Relaxed structures: K2H2AlOF5

In K2H2AlOF5, one Al atom in 4 was replaced by Zn or Sn. All runs used one cell of 44 atoms, in which the atoms and the lattice relaxed.

K2H2AlOF5 (Cmcm), relaxed in HSE06 (our DFT code):
{"group": "Cmcm", "cell": {"a": 9.664, "b": 8.03, "c": 7.503}, "sites": [["Al", "4a", 0, 0, 0], ["F", "4c", 0, 0.0204, 0.75], ["F", "8e", 0.1847, 0, 0], ["F", "8f", 0, 0.222, 0.0208], ["H", "8f", 0, 0.3663, 0.6474], ["K", "8g", 0.202, 0.3051, 0.25], ["O", "4c", 0, 0.4402, 0.75]]}

K2H2AlOF5 (Cmcm), relaxed in PBEsol (our DFT code):
{"group": "Cmcm", "cell": {"a": 9.538, "b": 7.9, "c": 7.509}, "sites": [["Al", "4a", 0, 0, 0], ["F", "4c", 0, 0.0212, 0.75], ["F", "8e", 0.1875, 0, 0], ["F", "8f", 0, 0.2266, 0.0212], ["H", "8f", 0, 0.3643, 0.6455], ["K", "8g", 0.2026, 0.3049, 0.25], ["O", "4c", 0, 0.4409, 0.75]]}

K2H2AlOF5 (Cmcm), relaxed in r2SCAN (our DFT code):
{"group": "Cmcm", "cell": {"a": 9.021, "b": 8.005, "c": 7.485}, "sites": [["Al", "4a", 0, 0, 0], ["F", "4c", 0, 0.0043, 0.25], ["F", "8e", 0.1973, 0, 0], ["F", "8f", 0, 0.2235, 0.5024], ["H", "8f", 0, 0.396, 0.6475], ["K", "8g", 0.2167, 0.28, 0.25], ["O", "4c", 0, 0.4707, 0.75]]}

K2H2AlOF5 (Cmcm), relaxed in r2SCAN+D3(BJ) (our DFT code) (doubtful: it relaxed to a cell whose proportions differ from the given one's by over 8%):
{"group": "Cmcm", "cell": {"a": 8.826, "b": 7.991, "c": 7.449}, "sites": [["Al", "4a", 0, 0, 0], ["F", "4c", 0, 0.0126, 0.25], ["F", "8e", 0.2013, 0, 0], ["F", "8f", 0, 0.2235, 0.5108], ["H", "8f", 0, 0.4048, 0.6472], ["K", "8g", 0.2212, 0.2753, 0.25], ["O", "4c", 0, 0.4796, 0.75]]}

K2H2AlOF5 (Cmcm), relaxed in LDA (SIESTA) (doubtful: it relaxed to a cell whose proportions differ from the given one's by over 8%):
{"group": "Cmcm", "cell": {"a": 8.722, "b": 7.55, "c": 7.427}, "sites": [["Al", "4a", 0, 0, 0], ["F", "4c", 0, 0.0126, 0.75], ["F", "8e", 0.2032, 0, 0], ["F", "8f", 0, 0.2356, 0.0124], ["H", "8f", 0, 0.3819, 0.6419], ["K", "8g", 0.2168, 0.2815, 0.25], ["O", "4c", 0, 0.4615, 0.75]]}

Zn substituting for Al in K2H2AlOF5 (Cmcm), 1 in 4, spin-polarized, relaxed in HSE06 (our DFT code):
{"group": "C2/m", "cell": {"a": 17.316, "b": 9.517, "c": 7.981, "beta": 117.05}, "sites": [["Al", "2d", 0, 0.5, 0.5], ["Al", "4i", 0.246, 0.5, 0.7425], ["F", "4g", 0, 0.1948, 0], ["F", "4h", 0, 0.3123, 0.5], ["F", "4i", 0.0098, 0.5, 0.2865], ["F", "4i", 0.0105, 0, 0.7784], ["F", "4i", 0.1227, 0.5, 0.6394], ["F", "4i", 0.1361, 0, 0.1588], ["F", "4i", 0.236, 0.5, 0.508], ["F", "4i", 0.2461, 0, 0.0251], ["F", "8j", 0.2441, 0.312, 0.7392], ["H", "4i", 0.072, 0.5, 0.9397], ["H", "4i", 0.0788, 0, 0.448], ["H", "4i", 0.1722, 0.5, 0.0375], ["H", "4i", 0.1791, 0, 0.5464], ["K", "8j", 0.1271, 0.2955, 0.327], ["K", "8j", 0.1275, 0.2046, 0.8258], ["O", "4i", 0.1223, 0.5, 0.063], ["O", "4i", 0.1288, 0, 0.5707], ["Zn", "2a", 0, 0, 0]]}

Zn substituting for Al in K2H2AlOF5 (Cmcm), 1 in 4, spin-polarized, relaxed in PBEsol (our DFT code):
{"group": "C2/m", "cell": {"a": 17.214, "b": 9.341, "c": 7.828, "beta": 116.63}, "sites": [["Al", "2d", 0, 0.5, 0.5], ["Al", "4i", 0.2453, 0.5, 0.7443], ["F", "4g", 0, 0.2026, 0], ["F", "4h", 0, 0.3085, 0.5], ["F", "4i", 0.0067, 0, 0.7638], ["F", "4i", 0.0101, 0.5, 0.281], ["F", "4i", 0.1222, 0.5, 0.6396], ["F", "4i", 0.1363, 0, 0.1512], ["F", "4i", 0.2365, 0.5, 0.5052], ["F", "4i", 0.2489, 0, 0.0191], ["F", "8j", 0.2436, 0.308, 0.7411], ["H", "4i", 0.0684, 0.5, 0.9347], ["H", "4i", 0.0777, 0, 0.4453], ["H", "4i", 0.1715, 0.5, 0.035], ["H", "4i", 0.1809, 0, 0.5459], ["K", "8j", 0.1256, 0.2028, 0.8296], ["K", "8j", 0.1263, 0.2899, 0.3301], ["O", "4i", 0.1201, 0.5, 0.0624], ["O", "4i", 0.1295, 0, 0.5722], ["Zn", "2a", 0, 0, 0]]}

Zn substituting for Al in K2H2AlOF5 (Cmcm), 1 in 4, spin-polarized, relaxed in r2SCAN (our DFT code):
{"group": "C2/m", "cell": {"a": 17.221, "b": 8.908, "c": 7.963, "beta": 117.21}, "sites": [["Al", "2d", 0, 0.5, 0.5], ["Al", "4i", 0.2459, 0.5, 0.7449], ["F", "4g", 0, 0.2095, 0], ["F", "4h", 0, 0.3001, 0.5], ["F", "4i", 0.0011, 0.5, 0.7259], ["F", "4i", 0.0014, 0, 0.2366], ["F", "4i", 0.1227, 0.5, 0.616], ["F", "4i", 0.1354, 0, 0.1283], ["F", "4i", 0.241, 0.5, 0.9658], ["F", "4i", 0.2476, 0.5, 0.5206], ["F", "8j", 0.2449, 0.2997, 0.7425], ["H", "4i", 0.0706, 0.5, 0.966], ["H", "4i", 0.0775, 0, 0.4778], ["H", "4i", 0.1711, 0.5, 0.0653], ["H", "4i", 0.1784, 0, 0.5742], ["K", "8j", 0.1266, 0.2801, 0.3487], ["K", "8j", 0.1267, 0.2166, 0.8492], ["O", "4i", 0.1208, 0.5, 0.091], ["O", "4i", 0.1285, 0, 0.6007], ["Zn", "2a", 0, 0, 0]]}

Zn substituting for Al in K2H2AlOF5 (Cmcm), 1 in 4, spin-polarized, relaxed in r2SCAN+D3(BJ) (our DFT code) (doubtful: it relaxed to a cell whose proportions differ from the given one's by over 8%):
{"group": "C2/m", "cell": {"a": 17.156, "b": 8.732, "c": 7.949, "beta": 117.32}, "sites": [["Al", "2d", 0, 0.5, 0.5], ["Al", "4i", 0.246, 0.5, 0.7452], ["F", "4g", 0, 0.2137, 0], ["F", "4h", 0, 0.2963, 0.5], ["F", "4i", 0.004, 0.5, 0.7289], ["F", "4i", 0.0047, 0, 0.2402], ["F", "4i", 0.1228, 0.5, 0.6107], ["F", "4i", 0.1352, 0, 0.122], ["F", "4i", 0.2382, 0.5, 0.9633], ["F", "4i", 0.2495, 0, 0.4764], ["F", "8j", 0.245, 0.2959, 0.7428], ["H", "4i", 0.0706, 0.5, 0.9726], ["H", "4i", 0.0771, 0, 0.4847], ["H", "4i", 0.1716, 0.5, 0.0725], ["H", "4i", 0.1786, 0, 0.5822], ["K", "8j", 0.1262, 0.2201, 0.8524], ["K", "8j", 0.1267, 0.2761, 0.3521], ["O", "4i", 0.1211, 0.5, 0.0979], ["O", "4i", 0.1284, 0, 0.6082], ["Zn", "2a", 0, 0, 0]]}

Sn substituting for Al in K2H2AlOF5 (Cmcm), 1 in 4, spin-polarized, relaxed in HSE06 (our DFT code):
{"group": "C2/m", "cell": {"a": 17.476, "b": 9.901, "c": 8.155, "beta": 117.62}, "sites": [["Al", "2d", 0, 0.5, 0.5], ["Al", "4i", 0.242, 0.5, 0.7354], ["F", "4g", 0, 0.2119, 0], ["F", "4h", 0, 0.3194, 0.5], ["F", "4i", 0.0127, 0.5, 0.2943], ["F", "4i", 0.0156, 0, 0.7577], ["F", "4i", 0.1221, 0.5, 0.6469], ["F", "4i", 0.139, 0, 0.1811], ["F", "4i", 0.229, 0.5, 0.5034], ["F", "4i", 0.2404, 0, 0.0296], ["F", "8j", 0.2427, 0.3191, 0.7332], ["H", "4i", 0.075, 0.5, 0.9298], ["H", "4i", 0.081, 0, 0.45], ["H", "4i", 0.1747, 0.5, 0.0233], ["H", "4i", 0.1812, 0, 0.5344], ["K", "8j", 0.1272, 0.1996, 0.8002], ["K", "8j", 0.1273, 0.3071, 0.3089], ["O", "4i", 0.126, 0.5, 0.0502], ["O", "4i", 0.1341, 0, 0.5663], ["Sn", "2a", 0, 0, 0]]}

Sn substituting for Al in K2H2AlOF5 (Cmcm), 1 in 4, spin-polarized, relaxed in PBEsol (our DFT code):
{"group": "C2/m", "cell": {"a": 17.413, "b": 9.764, "c": 8.016, "beta": 117.17}, "sites": [["Al", "2d", 0, 0.5, 0.5], ["Al", "4i", 0.2421, 0.5, 0.7354], ["F", "4g", 0, 0.2153, 0], ["F", "4h", 0, 0.3165, 0.5], ["F", "4i", 0.0125, 0.5, 0.2892], ["F", "4i", 0.0148, 0, 0.7512], ["F", "4i", 0.1221, 0.5, 0.6468], ["F", "4i", 0.1388, 0, 0.1816], ["F", "4i", 0.2297, 0.5, 0.4991], ["F", "4i", 0.2405, 0, 0.025], ["F", "8j", 0.2428, 0.3163, 0.733], ["H", "4i", 0.0738, 0.5, 0.9268], ["H", "4i", 0.0799, 0, 0.4483], ["H", "4i", 0.1754, 0.5, 0.0226], ["H", "4i", 0.1821, 0, 0.5349], ["K", "8j", 0.1271, 0.2003, 0.8018], ["K", "8j", 0.1274, 0.3059, 0.3097], ["O", "4i", 0.1256, 0.5, 0.0507], ["O", "4i", 0.1338, 0, 0.5681], ["Sn", "2a", 0, 0, 0]]}

Sn substituting for Al in K2H2AlOF5 (Cmcm), 1 in 4, spin-polarized, relaxed in r2SCAN (our DFT code):
{"group": "C2/m", "cell": {"a": 17.428, "b": 9.433, "c": 7.974, "beta": 116.99}, "sites": [["Al", "2d", 0, 0.5, 0.5], ["Al", "4i", 0.2422, 0.5, 0.7359], ["F", "4g", 0, 0.2223, 0], ["F", "4h", 0, 0.3108, 0.5], ["F", "4i", 0.0097, 0.5, 0.2867], ["F", "4i", 0.0125, 0, 0.7491], ["F", "4i", 0.1221, 0.5, 0.6413], ["F", "4i", 0.139, 0, 0.1749], ["F", "4i", 0.232, 0.5, 0.5022], ["F", "4i", 0.2441, 0, 0.0277], ["F", "8j", 0.2432, 0.3106, 0.7349], ["H", "4i", 0.0745, 0.5, 0.947], ["H", "4i", 0.0813, 0, 0.4672], ["H", "4i", 0.1744, 0.5, 0.0402], ["H", "4i", 0.1817, 0, 0.5505], ["K", "8j", 0.1265, 0.2949, 0.3316], ["K", "8j", 0.1277, 0.2108, 0.8257], ["O", "4i", 0.1256, 0.5, 0.0685], ["O", "4i", 0.1346, 0, 0.5844], ["Sn", "2a", 0, 0, 0]]}

Sn substituting for Al in K2H2AlOF5 (Cmcm), 1 in 4, spin-polarized, relaxed in r2SCAN+D3(BJ) (our DFT code) (doubtful: it relaxed to a cell whose proportions differ from the given one's by over 8%):
{"group": "C2/m", "cell": {"a": 17.428, "b": 9.17, "c": 7.914, "beta": 116.87}, "sites": [["Al", "2d", 0, 0.5, 0.5], ["Al", "4i", 0.2421, 0.5, 0.7372], ["F", "4g", 0, 0.2281, 0], ["F", "4h", 0, 0.3059, 0.5], ["F", "4i", 0.0056, 0.5, 0.2808], ["F", "4i", 0.0088, 0, 0.7434], ["F", "4i", 0.122, 0.5, 0.6323], ["F", "4i", 0.1391, 0, 0.1618], ["F", "4i", 0.2363, 0.5, 0.5058], ["F", "4i", 0.2492, 0, 0.0292], ["F", "8j", 0.2434, 0.3057, 0.7367], ["H", "4i", 0.0742, 0.5, 0.9587], ["H", "4i", 0.0813, 0, 0.4774], ["H", "4i", 0.174, 0.5, 0.0515], ["H", "4i", 0.1817, 0, 0.5605], ["K", "8j", 0.1264, 0.2905, 0.3403], ["K", "8j", 0.128, 0.2154, 0.8359], ["O", "4i", 0.1254, 0.5, 0.0806], ["O", "4i", 0.1346, 0, 0.5949], ["Sn", "2a", 0, 0, 0]]}

Sn substituting for Al in K2H2AlOF5 (Cmcm), 1 in 4, spin-polarized, relaxed in LDA (SIESTA) (doubtful: it relaxed to a cell whose proportions differ from the given one's by over 8%):
{"group": "C2/m", "cell": {"a": 17.046, "b": 8.973, "c": 7.543, "beta": 115.81}, "sites": [["Al", "2d", 0, 0.5, 0.5], ["Al", "4i", 0.2425, 0.5, 0.7352], ["F", "4g", 0, 0.2335, 0], ["F", "4h", 0, 0.3019, 0.5], ["F", "4i", 0.0115, 0.5, 0.2765], ["F", "4i", 0.013, 0, 0.7343], ["F", "4i", 0.1221, 0.5, 0.6467], ["F", "4i", 0.139, 0, 0.1877], ["F", "4i", 0.2305, 0.5, 0.4883], ["F", "4i", 0.2414, 0, 0.0147], ["F", "8j", 0.2439, 0.3018, 0.7353], ["H", "4i", 0.0712, 0.5, 0.9391], ["H", "4i", 0.0782, 0, 0.4633], ["H", "4i", 0.1769, 0.5, 0.0386], ["H", "4i", 0.1845, 0, 0.5511], ["K", "8j", 0.1261, 0.2897, 0.3358], ["K", "8j", 0.1275, 0.2139, 0.8317], ["O", "4i", 0.1249, 0.5, 0.068], ["O", "4i", 0.1342, 0, 0.5868], ["Sn", "2a", 0, 0, 0]]}
